Relaxed structures: Mo2SSe3

In Mo2SSe3, every Mo atom was replaced by Zr, W or Re. Each began in the structure of Mo2SSe3, and the atoms and the lattice relaxed within its symmetry.

Zr2SSe3 (P3m1), relaxed in PBE+D3(BJ) (VASP):
{"group": "P3m1", "cell": {"a": 3.633, "c": 12.416}, "sites": [["S", "1a", 0, 0, 0.1202], ["Se", "1a", 0, 0, 0.38], ["Se", "1c", "2/3", "1/3", 0.617], ["Se", "1c", "2/3", "1/3", 0.8898], ["Zr", "1a", 0, 0, 0.7532], ["Zr", "1c", "2/3", "1/3", 0.2399]]}
